Relaxed structures: As2Te3

A uniaxial stress strained As2Te3 along [0001]. Positive strain is tensile. The atoms and the rest of the lattice relaxed, so that the only stress is the imposed one.

As2Te3 (R-3m), relaxed in rev-vdW-DF2 (VASP):
{"group": "R-3m", "cell": {"a": 4.093, "c": 29.033}, "sites": [["As", "6c", 0, 0, 0.397], ["Te", "3a", 0, 0, 0], ["Te", "6c", 0, 0, 0.2143]]}

As2Te3 (R-3m), relaxed in LDA (Quantum ESPRESSO):
{"group": "R-3m", "cell": {"a": 4.037, "c": 28.019}, "sites": [["As", "6c", 0, 0, 0.3977], ["Te", "3a", 0, 0, 0], ["Te", "6c", 0, 0, 0.2121]]}

As2Te3 (R-3m), relaxed in SCAN+rVV10 (VASP):
{"group": "R-3m", "cell": {"a": 4.039, "c": 29.376}, "sites": [["As", "6c", 0, 0, 0.3951], ["Te", "3a", 0, 0, 0], ["Te", "6c", 0, 0, 0.2174]]}

As2Te3 (R-3m), +0.8% uniaxial strain along [0001], relaxed in HSE06+D3 (VASP):
{"group": "R-3m", "cell": {"a": 4.018, "c": 29.584}, "sites": [["As", "6c", 0, 0, 0.3953], ["Te", "3a", 0, 0, 0], ["Te", "6c", 0, 0, 0.2182]]}

As2Te3 (R-3m), +0.8% uniaxial strain along [0001], relaxed in rev-vdW-DF2 (VASP):
{"group": "R-3m", "cell": {"a": 4.084, "c": 29.269}, "sites": [["As", "6c", 0, 0, 0.3967], ["Te", "3a", 0, 0, 0], ["Te", "6c", 0, 0, 0.2148]]}

As2Te3 (R-3m), +0.8% uniaxial strain along [0001], relaxed in r2SCAN+D3(BJ) (VASP):
{"group": "R-3m", "cell": {"a": 4.039, "c": 29.883}, "sites": [["As", "6c", 0, 0, 0.395], ["Te", "3a", 0, 0, 0], ["Te", "6c", 0, 0, 0.2183]]}

As2Te3 (R-3m), +0.8% uniaxial strain along [0001], relaxed in SCAN+rVV10 (VASP):
{"group": "R-3m", "cell": {"a": 4.034, "c": 29.586}, "sites": [["As", "6c", 0, 0, 0.3948], ["Te", "3a", 0, 0, 0], ["Te", "6c", 0, 0, 0.218]]}

As2Te3 (R-3m), +0.8% uniaxial strain along [0001], relaxed in LDA (SIESTA):
{"group": "R-3m", "cell": {"a": 4.07, "c": 28.499}, "sites": [["As", "6c", 0, 0, 0.3976], ["Te", "3a", 0, 0, 0], ["Te", "6c", 0, 0, 0.2126]]}

As2Te3 (R-3m), +1.6% uniaxial strain along [0001], relaxed in HSE06+D3 (VASP):
{"group": "R-3m", "cell": {"a": 4.013, "c": 29.819}, "sites": [["As", "6c", 0, 0, 0.395], ["Te", "3a", 0, 0, 0], ["Te", "6c", 0, 0, 0.2188]]}

As2Te3 (R-3m), +1.6% uniaxial strain along [0001], relaxed in rev-vdW-DF2 (VASP):
{"group": "R-3m", "cell": {"a": 4.078, "c": 29.501}, "sites": [["As", "6c", 0, 0, 0.3964], ["Te", "3a", 0, 0, 0], ["Te", "6c", 0, 0, 0.2154]]}

As2Te3 (R-3m), +1.6% uniaxial strain along [0001], relaxed in r2SCAN+D3(BJ) (VASP):
{"group": "R-3m", "cell": {"a": 4.033, "c": 30.12}, "sites": [["As", "6c", 0, 0, 0.3947], ["Te", "3a", 0, 0, 0], ["Te", "6c", 0, 0, 0.219]]}

As2Te3 (R-3m), +1.6% uniaxial strain along [0001], relaxed in SCAN+rVV10 (VASP):
{"group": "R-3m", "cell": {"a": 4.028, "c": 29.821}, "sites": [["As", "6c", 0, 0, 0.3945], ["Te", "3a", 0, 0, 0], ["Te", "6c", 0, 0, 0.2186]]}

As2Te3 (R-3m), +1.6% uniaxial strain along [0001], relaxed in LDA (SIESTA):
{"group": "R-3m", "cell": {"a": 4.062, "c": 28.725}, "sites": [["As", "6c", 0, 0, 0.3973], ["Te", "3a", 0, 0, 0], ["Te", "6c", 0, 0, 0.2131]]}

As2Te3 (R-3m), +2.4% uniaxial strain along [0001], relaxed in HSE06+D3 (VASP):
{"group": "R-3m", "cell": {"a": 4.009, "c": 30.054}, "sites": [["As", "6c", 0, 0, 0.3947], ["Te", "3a", 0, 0, 0], ["Te", "6c", 0, 0, 0.2195]]}

As2Te3 (R-3m), +2.4% uniaxial strain along [0001], relaxed in rev-vdW-DF2 (VASP):
{"group": "R-3m", "cell": {"a": 4.071, "c": 29.734}, "sites": [["As", "6c", 0, 0, 0.396], ["Te", "3a", 0, 0, 0], ["Te", "6c", 0, 0, 0.2161]]}

As2Te3 (R-3m), +2.4% uniaxial strain along [0001], relaxed in r2SCAN+D3(BJ) (VASP):
{"group": "R-3m", "cell": {"a": 4.029, "c": 30.358}, "sites": [["As", "6c", 0, 0, 0.3944], ["Te", "3a", 0, 0, 0], ["Te", "6c", 0, 0, 0.2196]]}

As2Te3 (R-3m), +2.4% uniaxial strain along [0001], relaxed in LDA (Quantum ESPRESSO):
{"group": "R-3m", "cell": {"a": 4.012, "c": 28.684}, "sites": [["As", "6c", 0, 0, 0.3969], ["Te", "3a", 0, 0, 0], ["Te", "6c", 0, 0, 0.2137]]}

As2Te3 (R-3m), +2.4% uniaxial strain along [0001], relaxed in SCAN+rVV10 (VASP):
{"group": "R-3m", "cell": {"a": 4.024, "c": 30.056}, "sites": [["As", "6c", 0, 0, 0.3941], ["Te", "3a", 0, 0, 0], ["Te", "6c", 0, 0, 0.2193]]}

As2Te3 (R-3m), +2.4% uniaxial strain along [0001], other dimensions held, relaxed in HSE06+D3 (VASP):
{"group": "R-3m", "cell": {"a": 4.023, "c": 30.054}, "sites": [["As", "6c", 0, 0, 0.3945], ["Te", "3a", 0, 0, 0], ["Te", "6c", 0, 0, 0.2198]]}

As2Te3 (R-3m), +2.4% uniaxial strain along [0001], other dimensions held, relaxed in rev-vdW-DF2 (VASP):
{"group": "R-3m", "cell": {"a": 4.093, "c": 29.734}, "sites": [["As", "6c", 0, 0, 0.396], ["Te", "3a", 0, 0, 0], ["Te", "6c", 0, 0, 0.2164]]}

As2Te3 (R-3m), +2.4% uniaxial strain along [0001], other dimensions held, relaxed in r2SCAN+D3(BJ) (VASP):
{"group": "R-3m", "cell": {"a": 4.044, "c": 30.358}, "sites": [["As", "6c", 0, 0, 0.3942], ["Te", "3a", 0, 0, 0], ["Te", "6c", 0, 0, 0.2199]]}

As2Te3 (R-3m), +2.4% uniaxial strain along [0001], other dimensions held, relaxed in SCAN+rVV10 (VASP):
{"group": "R-3m", "cell": {"a": 4.039, "c": 30.056}, "sites": [["As", "6c", 0, 0, 0.394], ["Te", "3a", 0, 0, 0], ["Te", "6c", 0, 0, 0.2196]]}

As2Te3 (R-3m), +2.4% uniaxial strain along [0001], other dimensions held, relaxed in LDA (SIESTA):
{"group": "R-3m", "cell": {"a": 4.079, "c": 28.951}, "sites": [["As", "6c", 0, 0, 0.397], ["Te", "3a", 0, 0, 0], ["Te", "6c", 0, 0, 0.2139]]}
